Relaxed structures: LaPt3Al2

Films of LaPt3Al2 with (110) faces were cut to different thicknesses. Each has the bulk's composition, and bare surfaces. Indices refer to the conventional cell of the ordered crystal (Cmcm). The in-plane lattice was held at the bulk's, and all atoms relaxed.

The (110) surface of LaPt3Al2 (Cmcm), 6.3 Å film, relaxed in r2SCAN:
12
Lattice="5.4168 0 0 0 6.5497 0 0 0 18.9182" pbc="T T F"
Pt 1.354 2.834 6.527
La 4.063 1.03 7.58
Al 2.721 4.193 8.02
Al 5.404 4.193 8.02
Pt 1.354 5.987 9.051
Pt 1.354 2.224 9.175
Pt 4.063 2.909 9.743
Pt 4.063 5.696 9.867
Al 0.013 0.94 10.898
Al 2.695 0.94 10.898
La 1.354 4.103 11.338
Pt 4.063 2.299 12.392

The (110) surface of LaPt3Al2 (Cmcm), 6.3 Å film, relaxed in PBEsol:
12
Lattice="5.3911 0 0 0 6.4927 0 0 0 18.9182" pbc="T T F"
Pt 1.348 2.724 6.548
La 4.043 0.991 7.611
Al 2.713 4.151 7.989
Al 5.374 4.151 7.989
Pt 1.348 5.948 9.013
Pt 1.348 2.201 9.18
Pt 4.043 2.887 9.738
Pt 4.043 5.633 9.906
Al 0.017 0.937 10.929
Al 2.678 0.937 10.929
La 1.348 4.098 11.307
Pt 4.043 2.364 12.37

The (110) surface of LaPt3Al2 (Cmcm), 12.7 Å film, relaxed in r2SCAN:
24
Lattice="5.4168 0 0 0 6.5497 0 0 0 25.2584" pbc="T T F"
Pt 1.354 2.884 6.444
La 4.063 0.911 7.635
Al 0.011 4.19 7.988
Al 2.697 4.19 7.988
Pt 1.354 6.034 8.879
Pt 1.354 2.199 9.085
Pt 4.063 2.892 9.659
Pt 4.063 5.584 10.107
Al 0.012 0.958 10.828
Al 2.697 0.958 10.828
La 1.354 4.199 11.433
Pt 4.063 2.695 12.366
Pt 1.354 1.022 12.892
La 4.063 6.067 13.826
Al 2.72 2.758 14.431
Al 5.405 2.758 14.431
Pt 1.354 4.682 15.152
Pt 1.354 0.824 15.599
Pt 4.063 1.518 16.173
Pt 4.063 4.232 16.38
Al 2.719 6.076 17.27
Al 5.406 6.076 17.27
La 1.354 2.805 17.623
Pt 4.063 0.832 18.815

The (110) surface of LaPt3Al2 (Cmcm), 12.7 Å film, relaxed in PBEsol:
24
Lattice="5.3911 0 0 0 6.4927 0 0 0 25.2584" pbc="T T F"
Pt 1.348 2.777 6.482
La 4.043 0.878 7.667
Al 0.002 4.143 7.982
Al 2.694 4.143 7.982
Pt 1.348 5.968 8.913
Pt 1.348 2.173 9.105
Pt 4.043 2.841 9.667
Pt 4.043 5.499 10.121
Al 0.011 0.931 10.848
Al 2.685 0.931 10.848
La 1.348 4.155 11.438
Pt 4.043 2.689 12.347
Pt 1.348 0.995 12.911
La 4.043 6.022 13.821
Al 2.706 2.753 14.41
Al 5.38 2.753 14.41
Pt 1.348 4.678 15.137
Pt 1.348 0.843 15.591
Pt 4.043 1.511 16.153
Pt 4.043 4.209 16.346
Al 2.698 6.034 17.277
Al 5.389 6.034 17.277
La 1.348 2.806 17.591
Pt 4.043 0.907 18.776

The (110) surface of LaPt3Al2 (Cmcm), 19.0 Å film, relaxed in r2SCAN:
36
Lattice="5.4168 0 0 0 6.5497 0 0 0 31.5987" pbc="T T F"
Pt 1.354 2.933 6.424
La 4.063 0.953 7.611
Al 0.001 4.209 7.988
Al 2.707 4.209 7.988
Pt 1.354 6.047 8.875
Pt 1.354 2.22 9.052
Pt 4.063 2.91 9.689
Pt 4.063 5.621 10.04
Al 0.013 0.981 10.803
Al 2.696 0.981 10.803
La 1.354 4.206 11.418
Pt 4.063 2.676 12.403
Pt 1.354 1.015 12.848
La 4.063 6.048 13.759
Al 0.008 2.833 14.45
Al 2.7 2.833 14.45
Pt 1.354 4.795 15.04
Pt 1.354 0.914 15.55
Pt 4.063 1.385 16.049
Pt 4.063 4.055 16.559
Al 2.717 6.016 17.148
Al 5.409 6.016 17.148
La 1.354 2.801 17.84
Pt 4.063 1.284 18.751
Pt 1.354 6.174 19.196
La 4.063 4.643 20.181
Al 2.721 1.318 20.796
Al 5.404 1.318 20.796
Pt 1.354 3.228 21.559
Pt 1.354 5.939 21.91
Pt 4.063 0.08 22.547
Pt 4.063 2.802 22.723
Al 2.71 4.64 23.611
Al 5.416 4.64 23.611
La 1.354 1.347 23.987
Pt 4.063 5.916 25.174

The (110) surface of LaPt3Al2 (Cmcm), 19.0 Å film, relaxed in PBEsol:
36
Lattice="5.3911 0 0 0 6.4927 0 0 0 31.5987" pbc="T T F"
Pt 1.348 2.825 6.499
La 4.043 0.919 7.685
Al 2.704 4.15 8.022
Al 5.382 4.15 8.022
Pt 1.348 5.967 8.954
Pt 1.348 2.18 9.109
Pt 4.043 2.858 9.752
Pt 4.043 5.539 10.085
Al 0.016 0.948 10.867
Al 2.68 0.948 10.867
La 1.348 4.139 11.461
Pt 4.043 2.625 12.442
Pt 1.348 0.958 12.918
La 4.043 5.967 13.733
Al 0.012 2.842 14.48
Al 2.683 2.842 14.48
Pt 1.348 4.833 14.977
Pt 1.348 0.961 15.603
Pt 4.043 1.319 15.996
Pt 4.043 3.94 16.621
Al 2.708 5.931 17.119
Al 5.379 5.931 17.119
La 1.348 2.805 17.866
Pt 4.043 1.322 18.68
Pt 1.348 6.147 19.157
La 4.043 4.633 20.137
Al 2.711 1.332 20.732
Al 5.375 1.332 20.732
Pt 1.348 3.233 21.514
Pt 1.348 5.914 21.847
Pt 4.043 0.099 22.49
Pt 4.043 2.805 22.645
Al 0.009 4.622 23.577
Al 2.687 4.622 23.577
La 1.348 1.36 23.914
Pt 4.043 5.947 25.1
